Relaxed structures: PbTiCSe

Biaxial strain was applied to PbTiCSe in the (0001) plane. Positive strain is tensile. Indices refer to the conventional cell of the ordered crystal (R3m). The atoms and the rest of the lattice relaxed, so that the only stress is the imposed one.

PbTiCSe (R3m), -1.5% biaxial strain in the (0001) plane, relaxed in rev-vdW-DF2 (VASP):
{"group": "R3m", "cell": {"a": 3.741, "c": 23.848}, "sites": [["C", "3a", 0, 0, 0.5219], ["Pb", "3a", 0, 0, 0.1428], ["Se", "3a", 0, 0, 0.9857], ["Ti", "3a", 0, 0, 0.5996]]}

PbTiCSe (R3m), -0.75% biaxial strain in the (0001) plane, relaxed in rev-vdW-DF2 (VASP):
{"group": "R3m", "cell": {"a": 3.77, "c": 23.747}, "sites": [["C", "3a", 0, 0, 0.5219], ["Pb", "3a", 0, 0, 0.143], ["Se", "3a", 0, 0, 0.9853], ["Ti", "3a", 0, 0, 0.5998]]}

PbTiCSe (R3m), +0.75% biaxial strain in the (0001) plane, relaxed in rev-vdW-DF2 (VASP):
{"group": "R3m", "cell": {"a": 3.827, "c": 23.502}, "sites": [["C", "3a", 0, 0, 0.5217], ["Pb", "3a", 0, 0, 0.1433], ["Se", "3a", 0, 0, 0.9846], ["Ti", "3a", 0, 0, 0.6004]]}

PbTiCSe (R3m), +1.5% biaxial strain in the (0001) plane, relaxed in rev-vdW-DF2 (VASP):
{"group": "R3m", "cell": {"a": 3.855, "c": 23.374}, "sites": [["C", "3a", 0, 0, 0.5216], ["Pb", "3a", 0, 0, 0.1434], ["Se", "3a", 0, 0, 0.9842], ["Ti", "3a", 0, 0, 0.6007]]}

PbTiCSe (R3m), +1.5% biaxial strain in the (0001) plane, other dimensions held, relaxed in rev-vdW-DF2 (VASP):
{"group": "R3m", "cell": {"a": 3.855, "c": 23.626}, "sites": [["C", "3a", 0, 0, 0.5221], ["Pb", "3a", 0, 0, 0.1442], ["Se", "3a", 0, 0, 0.9834], ["Ti", "3a", 0, 0, 0.6003]]}
